Relaxed structures: Ge3Si3N8

Biaxial strain was applied to Ge3Si3N8 in the (0001) plane. Positive strain is tensile. The atoms and the rest of the lattice relaxed, so that the only stress is the imposed one.

Ge3Si3N8 (P-6), -1.2% biaxial strain in the (0001) plane, relaxed in PBEsol:
{"group": "P-6", "cell": {"a": 7.741, "c": 3.011}, "sites": [["Ge", "3j", 0.3983, 0.232, 0], ["N", "1d", "1/3", "2/3", 0.5], ["N", "1e", "2/3", "1/3", 0], ["N", "3j", 0.0378, 0.3471, 0], ["N", "3k", 0.3105, 0.2955, 0.5], ["Si", "3k", 0.1713, 0.4131, 0.5]]}

Ge3Si3N8 (P-6), +1.2% biaxial strain in the (0001) plane, relaxed in PBEsol:
{"group": "P-6", "cell": {"a": 7.929, "c": 2.98}, "sites": [["Ge", "3j", 0.0668, 0.5625, 0], ["N", "1b", 0, 0, 0.5], ["N", "1c", "1/3", "2/3", 0], ["N", "3j", 0.322, 0.0282, 0], ["N", "3k", 0.367, 0.3499, 0.5], ["Si", "3k", 0.2528, 0.0956, 0.5]]}

Ge3Si3N8 (P-6), +2.4% biaxial strain in the (0001) plane, relaxed in PBEsol:
{"group": "P-6", "cell": {"a": 8.023, "c": 2.967}, "sites": [["Ge", "3j", 0.4008, 0.2281, 0], ["N", "1d", "1/3", "2/3", 0.5], ["N", "1e", "2/3", "1/3", 0], ["N", "3j", 0.0404, 0.344, 0], ["N", "3k", 0.318, 0.3008, 0.5], ["Si", "3k", 0.1781, 0.4142, 0.5]]}

Ge3Si3N8 (P-6), +2.4% biaxial strain in the (0001) plane, other dimensions held, relaxed in PBEsol:
{"group": "P-6", "cell": {"a": 8.023, "c": 2.995}, "sites": [["Ge", "3j", 0.4004, 0.2276, 0], ["N", "1d", "1/3", "2/3", 0.5], ["N", "1e", "2/3", "1/3", 0], ["N", "3j", 0.0414, 0.3439, 0], ["N", "3k", 0.3183, 0.3001, 0.5], ["Si", "3k", 0.1783, 0.4138, 0.5]]}
